Relaxed structures: Fe3Pt2Ni

Films of Fe3Pt2Ni were cut with (010) or (100) faces. Each has the bulk's composition, and bare surfaces. Indices refer to the conventional cell of the ordered crystal (C2/m). The in-plane lattice was held at the bulk's, and all atoms relaxed.

Fe3Pt2Ni (C2/m), spin-polarized, relaxed in r2SCAN:
{"group": "C2/m", "cell": {"a": 13.072, "b": 2.681, "c": 4.526, "beta": 94.87}, "sites": [["Fe", "2a", 0, 0, 0], ["Fe", "4i", 0.1564, 0, 0.3686], ["Ni", "2d", 0, 0.5, 0.5], ["Pt", "4i", 0.163, 0.5, 0.8656]]}

The (010) surface of Fe3Pt2Ni (C2/m), 7.9 Å film, spin-polarized, relaxed in r2SCAN:
36
Lattice="4.5261 0.0323 0 -1.2049 13.0164 0 0 0 19.6134" pbc="T T F"
Pt 3.704 2.077 6.499
Pt -0.383 10.972 6.499
Ni 2.263 0.016 6.671
Fe 2.454 4.359 6.653
Fe -0.602 6.508 6.659
Fe 0.867 8.689 6.653
Pt 0.217 4.348 7.694
Ni 1.661 6.524 7.744
Pt 3.104 8.701 7.694
Fe 1.489 2.039 7.817
Fe 1.832 11.01 7.817
Fe 0 0 7.895
Fe 2.442 4.494 9.094
Fe -0.602 6.508 9.07
Fe 0.879 8.555 9.094
Ni 2.263 0.016 9.213
Pt 3.719 2.149 9.19
Pt -0.398 10.899 9.19
Pt 0.204 4.391 10.424
Ni 1.661 6.524 10.4
Pt 3.117 8.658 10.424
Fe 0 0 10.544
Fe 1.481 2.047 10.519
Fe 1.84 11.002 10.519
Fe -0.602 6.508 11.718
Fe 2.434 4.501 11.797
Fe 0.887 8.547 11.797
Ni 2.263 0.016 11.869
Pt 3.707 2.192 11.919
Pt -0.386 10.856 11.919
Ni 1.661 6.524 12.942
Fe 0 0 12.954
Fe 1.469 2.181 12.96
Fe 1.852 10.867 12.96
Pt 0.219 4.464 13.115
Pt 3.102 8.585 13.115

The (010) surface of Fe3Pt2Ni (C2/m), 7.9 Å film, spin-polarized, relaxed in PBEsol:
36
Lattice="4.499 0 0 -1.289 12.8204 0 0 0 19.6134" pbc="T T F"
Pt 3.738 2.007 6.508
Pt -0.528 10.813 6.508
Ni 2.249 0 6.733
Fe 2.391 4.2 6.703
Fe -0.644 6.41 6.698
Fe 0.819 8.621 6.703
Pt 0.145 4.298 7.737
Pt 3.065 8.522 7.737
Fe 1.51 2.053 7.832
Ni 1.605 6.41 7.79
Fe 1.7 10.767 7.832
Fe 0 0 7.912
Fe 2.37 4.369 9.124
Fe -0.644 6.41 9.089
Fe 0.84 8.452 9.124
Ni 2.249 0 9.219
Pt 3.721 2.075 9.183
Pt -0.511 10.745 9.183
Pt 0.134 4.335 10.43
Ni 1.605 6.41 10.395
Pt 3.076 8.485 10.43
Fe 0 0 10.524
Fe 1.485 2.041 10.49
Fe 1.725 10.779 10.49
Fe -0.644 6.41 11.701
Ni 2.249 0 11.824
Fe 2.344 4.357 11.781
Fe 0.866 8.463 11.781
Pt 3.709 2.112 11.877
Pt -0.499 10.708 11.877
Fe 0 0 12.915
Fe 1.464 2.211 12.91
Ni 1.605 6.41 12.881
Fe 1.746 10.61 12.91
Pt 0.117 4.403 13.105
Pt 3.093 8.417 13.105

The (100) surface of Fe3Pt2Ni (C2/m), 12.8 Å film, spin-polarized, relaxed in r2SCAN:
12
Lattice="2.6815 0 0 0 4.5261 0 0 0 23.5645" pbc="T T F"
Pt 0 4.49 6.433
Fe 1.341 2.236 6.503
Fe 1.341 0.691 8.533
Ni 0 2.929 8.497
Fe 1.341 3.727 10.556
Pt 0 1.489 10.652
Pt 1.341 0.456 12.913
Fe 0 2.745 13.009
Fe 0 1.254 15.031
Ni 1.341 3.542 15.068
Pt 1.341 1.981 17.131
Fe 0 4.235 17.062
